Relaxed structures: CuBiSe2

In CuBiSe2, one Se atom in 16 (4-fold site) was replaced by As or Te. All runs used one cell of 32 atoms, in which the atoms and the lattice relaxed.

As substituting for Se (4-fold site) in CuBiSe2 (Pnma), 1 in 16, relaxed in r2SCAN:
32
Lattice="-6.5501 4.104 -0.0156 6.5501 4.104 0.0156 -0.0346 -4.104 -14.9764" pbc="T T T"
Bi -1.546 -0.953 -13.972
Bi -1.546 3.005 -13.972
Se -4.226 -1.031 -13.486
Se 2.324 -1.021 -13.47
Cu -4.978 1.026 -12.444
Cu 1.576 1.026 -12.405
Se 5.735 1.026 -12.267
As -0.771 1.026 -12.249
Se -4.066 1.026 -10.185
Cu -1.682 1.026 -10.07
Se 2.51 1.026 -10.148
Cu 4.903 1.026 -10.01
Se -0.903 -1.017 -8.999
Se -0.903 3.069 -8.999
Bi 1.729 -1.026 -8.391
Bi 1.729 3.078 -8.391
Bi -1.755 1.026 -6.581
Bi -1.745 5.13 -6.612
Se 0.89 1.026 -6.007
Se 0.894 5.13 -5.999
Cu -4.907 3.081 -4.939
Cu 1.643 3.075 -4.923
Se -2.511 3.09 -4.839
Se 4.039 3.066 -4.823
Se -5.808 3.078 -2.697
Se 0.742 3.078 -2.681
Cu -1.656 3.09 -2.569
Cu 4.894 3.066 -2.554
Se 4.153 5.13 -1.586
Se -2.396 5.13 -1.511
Bi 1.508 1.026 -0.927
Bi 1.575 5.13 -0.919

As substituting for Se (4-fold site) in CuBiSe2 (Pnma), 1 in 16, relaxed in PBEsol:
32
Lattice="-6.5076 4.0899 -0.0052 6.5076 4.0899 0.0052 -0.0115 -4.0899 -14.5355" pbc="T T T"
Bi -1.444 -0.943 -13.655
Bi -1.444 2.988 -13.655
Se -4.117 -1.027 -13.082
Se 2.391 -1.018 -13.077
Cu -4.868 1.022 -12.089
Cu 1.655 1.022 -12.057
As -0.68 1.022 -11.898
Se 5.781 1.022 -11.948
Se -3.977 1.022 -9.859
Se 2.559 1.022 -9.829
Cu -1.619 1.022 -9.742
Cu 4.927 1.022 -9.725
Se -0.841 -1.018 -8.745
Se -0.841 3.063 -8.745
Bi 1.785 -1.025 -8.049
Bi 1.785 3.07 -8.049
Bi -1.802 1.022 -6.483
Bi -1.793 5.112 -6.512
Se 0.838 1.022 -5.821
Se 0.841 5.112 -5.811
Cu -4.919 3.07 -4.799
Cu 1.588 3.065 -4.794
Se -2.551 3.077 -4.71
Se 3.956 3.058 -4.705
Se -5.827 3.065 -2.591
Se 0.681 3.07 -2.586
Cu -1.689 3.073 -2.475
Cu 4.819 3.061 -2.47
Se -2.427 5.112 -1.474
Se 4.097 5.112 -1.521
Bi 1.438 1.022 -0.811
Bi 1.512 5.112 -0.803

Te substituting for Se (4-fold site) in CuBiSe2 (Pnma), 1 in 16, relaxed in r2SCAN:
32
Lattice="-6.5717 4.1197 -0.009 6.5717 4.1197 0.009 -0.0201 -4.1197 -15.0304" pbc="T T T"
Bi -1.559 -1.071 -14.21
Bi -1.559 3.131 -14.21
Se -4.186 -1.033 -13.567
Se 2.386 -1.026 -13.558
Cu -4.948 1.03 -12.5
Cu 1.761 1.03 -12.441
Se 5.788 1.03 -12.39
Te -0.777 1.03 -12.272
Se -4.149 1.03 -10.181
Se 2.524 1.03 -10.144
Cu 4.921 1.03 -10.131
Cu -1.78 1.03 -9.875
Se -0.931 -1.063 -8.981
Se -0.931 3.123 -8.981
Bi 1.71 -1.031 -8.392
Bi 1.71 3.091 -8.392
Bi -1.758 1.03 -6.575
Bi -1.74 5.15 -6.624
Se 0.893 1.03 -6.013
Se 0.896 5.15 -6
Cu -4.916 3.093 -4.949
Cu 1.656 3.086 -4.94
Se -2.518 3.1 -4.844
Se 4.054 3.079 -4.835
Se -5.803 3.094 -2.688
Se 0.769 3.086 -2.679
Cu -1.628 3.093 -2.59
Cu 4.944 3.087 -2.581
Se 4.148 5.15 -1.571
Se -2.384 5.15 -1.53
Bi 1.549 1.03 -0.929
Bi 1.539 5.15 -0.909

Te substituting for Se (4-fold site) in CuBiSe2 (Pnma), 1 in 16, relaxed in PBEsol:
32
Lattice="-6.5193 4.1014 -0.0053 6.5193 4.1014 0.0053 -0.012 -4.1014 -14.629" pbc="T T T"
Bi -1.479 -1.066 -13.935
Bi -1.479 3.117 -13.935
Se -4.095 -1.03 -13.191
Se 2.425 -1.021 -13.185
Cu -4.842 1.025 -12.172
Cu 1.819 1.025 -12.098
Se 5.815 1.025 -12.097
Te -0.703 1.025 -11.968
Se -4.058 1.025 -9.886
Cu 4.95 1.025 -9.873
Se 2.579 1.025 -9.835
Cu -1.712 1.025 -9.599
Se -0.866 -1.059 -8.761
Se -0.866 3.109 -8.761
Bi 1.763 -1.032 -8.067
Bi 1.763 3.082 -8.067
Bi -1.787 5.127 -6.553
Bi -1.804 1.025 -6.493
Se 0.838 1.025 -5.839
Se 0.837 5.127 -5.823
Cu -4.934 3.08 -4.813
Cu 1.585 3.072 -4.807
Se -2.561 3.091 -4.741
Se 3.958 3.061 -4.736
Se -5.817 3.076 -2.584
Se 0.702 3.076 -2.579
Cu -1.669 3.078 -2.521
Cu 4.85 3.075 -2.515
Se -2.413 5.127 -1.505
Se 4.063 5.127 -1.544
Bi 1.476 1.025 -0.809
Bi 1.466 5.127 -0.772
